Relaxed structures: Zr2S4Br3Cl

In Zr2S4Br3Cl, a fraction x of the Zr atoms was replaced by Ti. Every composition used one cell of 10 atoms with 2 of these sites, and the atoms and the lattice relaxed.

Zr2S4Br3Cl (P1), relaxed in vdW-DF-C09 (SIESTA):
10
Lattice="6.5936 -0.0356 -0.0899 3.261 5.9495 0.0138 2.5524 1.6859 6.2757" pbc="T T T"
S 3.481 2.953 0.715
Br 6.071 0.512 1.515
Br 6.084 5.364 1.562
S 8.405 2.933 1.899
S 4.048 4.645 4.268
Br 6.308 2.201 4.616
Cl 6.268 7.162 4.822
S 8.952 4.643 5.428
Zr 10.799 6.302 6.184
Zr 4.171 2.97 6.264

ZrTiS4Br3Cl (P1), relaxed in rVV10 (our DFT code):
10
Lattice="6.6261 -0.0453 -0.0776 3.2685 5.9124 0.0558 2.5753 1.7104 6.339" pbc="T T T"
S 3.442 2.86 0.719
Br 6.128 0.514 1.551
Br 6.058 5.373 1.558
S 8.435 2.848 1.909
S 4.081 4.606 4.37
Br 6.322 2.243 4.669
Cl 6.356 7.22 4.985
S 9.052 4.581 5.535
Ti 4.194 3.036 6.341
Zr 10.859 6.317 6.287

ZrTiS4Br3Cl (P1), relaxed in HSE06+D3(BJ) (our DFT code):
10
Lattice="6.4793 -0.0403 -0.0909 3.1993 5.7872 0.0349 2.5049 1.6613 6.219" pbc="T T T"
S 3.375 2.802 0.698
Br 6.02 0.505 1.501
Br 5.946 5.271 1.507
S 8.247 2.791 1.838
S 3.975 4.488 4.29
Br 6.145 2.183 4.578
Cl 6.192 7.052 4.861
S 8.827 4.47 5.407
Zr 10.603 6.179 6.141
Ti 4.091 2.963 6.214

ZrTiS4Br3Cl (P1), relaxed in vdW-DF-C09 (SIESTA):
10
Lattice="6.516 -0.0437 -0.1168 3.2143 5.8154 0.0226 2.4934 1.6689 6.2351" pbc="T T T"
Ti 1.591 1.298 -0.01
S 3.416 2.819 0.682
Br 6.033 0.516 1.488
Br 5.966 5.278 1.496
S 8.291 2.811 1.846
S 3.977 4.517 4.26
Br 6.174 2.202 4.569
Cl 6.207 7.073 4.853
S 8.827 4.493 5.397
Zr 10.638 6.196 6.124
